Relaxed structures: TaPt2

The outermost plane of Ta on both faces of a (001) film of TaPt2 was replaced by Al, V or Nb. The film has 12 atoms in its cell. They relaxed, at the in-plane lattice that an earlier step gave it.

A (001) film of TaPt2, about 8 Å thick ({11-20} on the underlying hexagonal axes), relaxed in PBEsol (VASP):
12
Lattice="4.911 0 0 0 4.4942 0 0 0 20.2035" pbc="T T F"
Pt 4.293 3.371 6.536
Ta 0.677 1.124 6.864
Pt 3.208 1.124 7.881
Pt 1.689 3.371 8.093
Ta 4.09 3.371 9.195
Pt 0.776 1.124 9.439
Pt 3.232 1.124 10.765
Ta 1.634 3.371 11.009
Pt 4.144 3.371 12.111
Pt 0.752 1.124 12.323
Ta 3.133 1.124 13.339
Pt 1.838 3.371 13.668

A (001) film of TaPt2, about 8 Å thick ({11-20} on the underlying hexagonal axes), relaxed in PBEsol+D3(BJ)-ATM (our DFT code):
12
Lattice="4.911 0 0 0 4.4942 0 0 0 20.2035" pbc="T T F"
Pt 4.293 3.371 6.566
Ta 0.676 1.124 6.888
Pt 3.205 1.124 7.9
Pt 1.691 3.371 8.114
Ta 4.092 3.371 9.208
Pt 0.777 1.124 9.449
Pt 3.232 1.124 10.755
Ta 1.636 3.371 10.996
Pt 4.146 3.371 12.089
Pt 0.75 1.124 12.303
Ta 3.131 1.124 13.316
Pt 1.837 3.371 13.638

A (001) film of TaPt2, about 8 Å thick ({11-20} on the underlying hexagonal axes), relaxed in r2SCAN (our DFT code):
12
Lattice="4.911 0 0 0 4.4942 0 0 0 20.2035" pbc="T T F"
Pt 4.311 3.371 6.487
Ta 0.682 1.124 6.844
Pt 3.211 1.124 7.854
Pt 1.687 3.371 8.084
Ta 4.084 3.371 9.174
Pt 0.759 1.124 9.429
Pt 3.215 1.124 10.775
Ta 1.628 3.371 11.029
Pt 4.143 3.371 12.12
Pt 0.755 1.124 12.35
Ta 3.137 1.124 13.36
Pt 1.855 3.371 13.717

A (001) film of TaPt2, about 8 Å thick ({11-20} on the underlying hexagonal axes), with Al for the outermost Ta, relaxed in PBEsol (VASP):
12
Lattice="4.911 0 0 0 4.4942 0 0 0 20.133" pbc="T T F"
Pt 4.31 3.371 6.615
Al 0.693 1.124 6.915
Pt 3.166 1.124 7.7
Pt 1.69 3.371 8.133
Ta 4.092 3.371 9.178
Pt 0.782 1.124 9.474
Pt 3.237 1.124 10.659
Ta 1.637 3.371 10.955
Pt 4.146 3.371 12
Pt 0.711 1.124 12.433
Al 3.148 1.124 13.218
Pt 1.854 3.371 13.518

A (001) film of TaPt2, about 8 Å thick ({11-20} on the underlying hexagonal axes), with Al for the outermost Ta, relaxed in PBEsol+D3(BJ)-ATM (our DFT code):
12
Lattice="4.911 0 0 0 4.4942 0 0 0 20.133" pbc="T T F"
Pt 4.31 3.371 6.641
Al 0.691 1.124 6.94
Pt 3.167 1.124 7.729
Pt 1.692 3.371 8.15
Ta 4.094 3.371 9.19
Pt 0.779 1.124 9.482
Pt 3.235 1.124 10.651
Ta 1.638 3.371 10.943
Pt 4.148 3.371 11.983
Pt 0.712 1.124 12.404
Al 3.146 1.124 13.193
Pt 1.854 3.371 13.492

A (001) film of TaPt2, about 8 Å thick ({11-20} on the underlying hexagonal axes), with Al for the outermost Ta, relaxed in r2SCAN (our DFT code):
12
Lattice="4.911 0 0 0 4.4942 0 0 0 20.133" pbc="T T F"
Pt 4.338 3.371 6.574
Al 0.698 1.124 6.906
Pt 3.166 1.124 7.652
Pt 1.688 3.371 8.131
Ta 4.082 3.371 9.154
Pt 0.761 1.124 9.468
Pt 3.217 1.124 10.665
Ta 1.626 3.371 10.979
Pt 4.143 3.371 12.002
Pt 0.71 1.124 12.481
Al 3.154 1.124 13.227
Pt 1.883 3.371 13.559

A (001) film of TaPt2, about 8 Å thick ({11-20} on the underlying hexagonal axes), with V for the outermost Ta, relaxed in PBEsol (VASP):
12
Lattice="4.911 0 0 0 4.4942 0 0 0 20.133" pbc="T T F"
Pt 4.34 3.371 6.584
V 0.62 1.124 6.952
Pt 3.19 1.124 7.824
Pt 1.691 3.371 8.071
Ta 4.093 3.371 9.17
Pt 0.798 1.124 9.415
Pt 3.254 1.124 10.718
Ta 1.638 3.371 10.963
Pt 4.147 3.371 12.061
Pt 0.735 1.124 12.308
V 3.075 1.124 13.181
Pt 1.885 3.371 13.549

A (001) film of TaPt2, about 8 Å thick ({11-20} on the underlying hexagonal axes), with V for the outermost Ta, relaxed in PBEsol+D3(BJ)-ATM (our DFT code):
12
Lattice="4.911 0 0 0 4.4942 0 0 0 20.133" pbc="T T F"
Pt 4.339 3.371 6.612
V 0.618 1.124 6.976
Pt 3.189 1.124 7.846
Pt 1.694 3.371 8.091
Ta 4.095 3.371 9.184
Pt 0.799 1.124 9.424
Pt 3.255 1.124 10.709
Ta 1.639 3.371 10.949
Pt 4.149 3.371 12.042
Pt 0.733 1.124 12.287
V 3.073 1.124 13.157
Pt 1.883 3.371 13.521

A (001) film of TaPt2, about 8 Å thick ({11-20} on the underlying hexagonal axes), with V for the outermost Ta, relaxed in r2SCAN (our DFT code):
12
Lattice="4.911 0 0 0 4.4942 0 0 0 20.133" pbc="T T F"
Pt 4.359 3.371 6.544
V 0.636 1.124 6.927
Pt 3.195 1.124 7.801
Pt 1.689 3.371 8.067
Ta 4.084 3.371 9.149
Pt 0.771 1.124 9.4
Pt 3.226 1.124 10.733
Ta 1.629 3.371 10.984
Pt 4.145 3.371 12.066
Pt 0.739 1.124 12.332
V 3.091 1.124 13.206
Pt 1.903 3.371 13.589

A (001) film of TaPt2, about 8 Å thick ({11-20} on the underlying hexagonal axes), with Nb for the outermost Ta, relaxed in PBEsol (VASP):
12
Lattice="4.911 0 0 0 4.4942 0 0 0 20.133" pbc="T T F"
Pt 4.276 3.371 6.52
Nb 0.684 1.124 6.8
Pt 3.214 1.124 7.867
Pt 1.691 3.371 8.06
Ta 4.094 3.371 9.168
Pt 0.774 1.124 9.394
Pt 3.229 1.124 10.739
Ta 1.638 3.371 10.965
Pt 4.147 3.371 12.072
Pt 0.759 1.124 12.266
Nb 3.139 1.124 13.333
Pt 1.821 3.371 13.613

A (001) film of TaPt2, about 8 Å thick ({11-20} on the underlying hexagonal axes), with Nb for the outermost Ta, relaxed in PBEsol+D3(BJ)-ATM (our DFT code):
12
Lattice="4.911 0 0 0 4.4942 0 0 0 20.133" pbc="T T F"
Pt 4.274 3.371 6.55
Nb 0.683 1.124 6.823
Pt 3.213 1.124 7.887
Pt 1.694 3.371 8.082
Ta 4.096 3.371 9.182
Pt 0.773 1.124 9.403
Pt 3.229 1.124 10.73
Ta 1.641 3.371 10.951
Pt 4.149 3.371 12.051
Pt 0.757 1.124 12.246
Nb 3.138 1.124 13.31
Pt 1.819 3.371 13.583

A (001) film of TaPt2, about 8 Å thick ({11-20} on the underlying hexagonal axes), with Nb for the outermost Ta, relaxed in r2SCAN (our DFT code):
12
Lattice="4.911 0 0 0 4.4942 0 0 0 20.133" pbc="T T F"
Pt 4.287 3.371 6.473
Nb 0.689 1.124 6.772
Pt 3.218 1.124 7.843
Pt 1.691 3.371 8.052
Ta 4.088 3.371 9.149
Pt 0.759 1.124 9.384
Pt 3.215 1.124 10.749
Ta 1.633 3.371 10.984
Pt 4.146 3.371 12.081
Pt 0.763 1.124 12.29
Nb 3.144 1.124 13.361
Pt 1.832 3.371 13.66
